Orthorhombic SnSi11 from first principles

This crystal was modelled from GeSi11 (C2; itself made from Si by substitution) by replacing Ge by Sn.

Structure relaxed by r2SCAN in the program VASP. Relaxed separately: PBEsol (VASP) and the machine-learned potential PET-OMat-S.

Computing times, on virtual CPUs of a shared AMD EPYC server
Method | k-points | One run
r2SCAN (VASP) | 12×12×2 | not given
r2SCAN (GPAW) | 12×12×2 | 10 min on 8 CPUs
PBEsol (VASP) | 12×12×2 | not given
PET-OMat-S | n/a | under 1 s on 1 CPU
One run is the wall time to compute the 12-atom cell from scratch, at fixed geometry with those k-points, plus any analysis of its bands, orbitals and charges, which differs between methods.

A machine-learned potential finds that this structure, once disturbed, distorts and gains at least 16 meV per atom. The density of states is a broadened average over interpolated bands, and can be 20% or more from the value at the Fermi level itself.

Property | r2SCAN | PBEsol | PET-OMat-S
Formation energy (eV/atom) | 0.468 | 0.225 | 0.344
Volume per atom (Å³) | 16.30 | 16.04 | 16.48
Bulk modulus (GPa) | n/a | n/a | 90
Density of states within 0.4 eV of E_F (states/eV per atom) | 0.34 | 0.36 | n/a

It has no band gap in r2SCAN, and the states at the Fermi level are mainly Si p. The tight-binding model GFN1-xTB disagrees on the density of states within 0.4 eV of E_F, giving 0.51 states/eV per atom.

At 0 K, PET-OMat-S finds it unstable, with imaginary vibration in a supercell of 48 atoms (down to 134i cm⁻¹). In r2SCAN it is unstable against its elements.

The crystal is orthorhombic (C222). Its primitive cell in extended XYZ format, in Å:
12
Lattice="3.426 -1.3589 0.0871 3.426 1.3589 0.0871 -0.5335 0 20.998" pbc="T T T"
Si 1.222 -0.679 19.359
Si 2.978 0 17.716
Si 1.308 0.679 15.995
Si -0.362 0 14.236
Si 1.392 -0.679 12.689
Si 1.501 0.679 8.396
Si -0.172 0 6.762
Si 1.585 -0.679 5.091
Si 3.34 0 3.456
Si 1.67 0.679 1.726
Si 0 0 0
Sn 3.159 0 10.586